Relaxed structures: Cs2Ga2As2O

In Cs2Ga2As2O, a fraction x of the As atoms was replaced by P. Every composition used one cell of 7 atoms with 2 of these sites, and the atoms and the lattice relaxed.

Cs2Ga2As2O (C2/m), relaxed in PBEsol (VASP):
{"group": "C2/m", "cell": {"a": 12.288, "b": 4.097, "c": 8.391, "beta": 120.72}, "sites": [["As", "4i", 0.2055, 0, 0.7797], ["Cs", "4i", 0.0602, 0.5, 0.3243], ["Ga", "4i", 0.1685, 0, 0.0529], ["O", "2a", 0, 0, 0]]}

Cs2Ga2As2O (C2/m), relaxed in OFR2 (VASP):
{"group": "C2/m", "cell": {"a": 12.285, "b": 4.088, "c": 8.385, "beta": 120.75}, "sites": [["As", "4i", 0.2061, 0, 0.7811], ["Cs", "4i", 0.0611, 0.5, 0.3265], ["Ga", "4i", 0.1682, 0, 0.053], ["O", "2a", 0, 0, 0]]}

Cs2Ga2As2O (C2/m), relaxed in WC (SIESTA):
{"group": "C2/m", "cell": {"a": 12.413, "b": 4.118, "c": 8.295, "beta": 121.12}, "sites": [["As", "4i", 0.2033, 0, 0.7738], ["Cs", "4i", 0.0581, 0.5, 0.3177], ["Ga", "4i", 0.17, 0, 0.0548], ["O", "2a", 0, 0, 0]]}

Cs2Ga2AsPO (Cm), relaxed in PBEsol (VASP):
{"group": "Cm", "cell": {"a": 12.163, "b": 4.026, "c": 8.345, "beta": 120.64}, "sites": [["As", "2a", 0.2955, 0.5, 0.2215], ["Cs", "2a", 0.0631, 0.5, 0.3304], ["Cs", "2a", 0.4386, 0, 0.6745], ["Ga", "2a", 0.1686, 0, 0.0491], ["Ga", "2a", 0.3285, 0.5, 0.9435], ["O", "2a", 0.4976, 0.5, 0.9925], ["P", "2a", 0.208, 0, 0.7884]]}

Cs2Ga2AsPO (Cm), relaxed in OFR2 (VASP):
{"group": "Cm", "cell": {"a": 12.169, "b": 4.023, "c": 8.355, "beta": 120.65}, "sites": [["As", "2a", 0.2949, 0.5, 0.2199], ["Cs", "2a", 0.0637, 0.5, 0.3317], ["Cs", "2a", 0.4377, 0, 0.6728], ["Ga", "2a", 0.1684, 0, 0.0495], ["Ga", "2a", 0.329, 0.5, 0.9436], ["O", "2a", 0.4978, 0.5, 0.9929], ["P", "2a", 0.2084, 0, 0.7895]]}

Cs2Ga2AsPO (Cm), relaxed in WC (SIESTA):
{"group": "Cm", "cell": {"a": 12.29, "b": 4.048, "c": 8.247, "beta": 120.96}, "sites": [["As", "2a", 0.2973, 0.5, 0.2271], ["Cs", "2a", 0.0604, 0.5, 0.3234], ["Cs", "2a", 0.4409, 0, 0.6807], ["Ga", "2a", 0.1701, 0, 0.051], ["Ga", "2a", 0.3273, 0.5, 0.9417], ["O", "2a", 0.498, 0.5, 0.9939], ["P", "2a", 0.206, 0, 0.7822]]}

Cs2Ga2P2O (C2/m), relaxed in PBEsol (VASP):
{"group": "C2/m", "cell": {"a": 12.045, "b": 3.959, "c": 8.283, "beta": 120.64}, "sites": [["Cs", "4i", 0.0639, 0.5, 0.3309], ["Ga", "4i", 0.1717, 0, 0.0533], ["O", "2a", 0, 0, 0], ["P", "4i", 0.2068, 0, 0.7866]]}

Cs2Ga2P2O (C2/m), relaxed in OFR2 (VASP):
{"group": "C2/m", "cell": {"a": 12.06, "b": 3.96, "c": 8.301, "beta": 120.63}, "sites": [["Cs", "4i", 0.0646, 0.5, 0.3319], ["Ga", "4i", 0.1712, 0, 0.0531], ["O", "2a", 0, 0, 0], ["P", "4i", 0.2073, 0, 0.7879]]}

Cs2Ga2P2O (C2/m), relaxed in WC (SIESTA):
{"group": "C2/m", "cell": {"a": 12.173, "b": 3.98, "c": 8.192, "beta": 120.89}, "sites": [["Cs", "4i", 0.0612, 0.5, 0.3242], ["Ga", "4i", 0.1729, 0, 0.0549], ["O", "2a", 0, 0, 0], ["P", "4i", 0.2051, 0, 0.781]]}
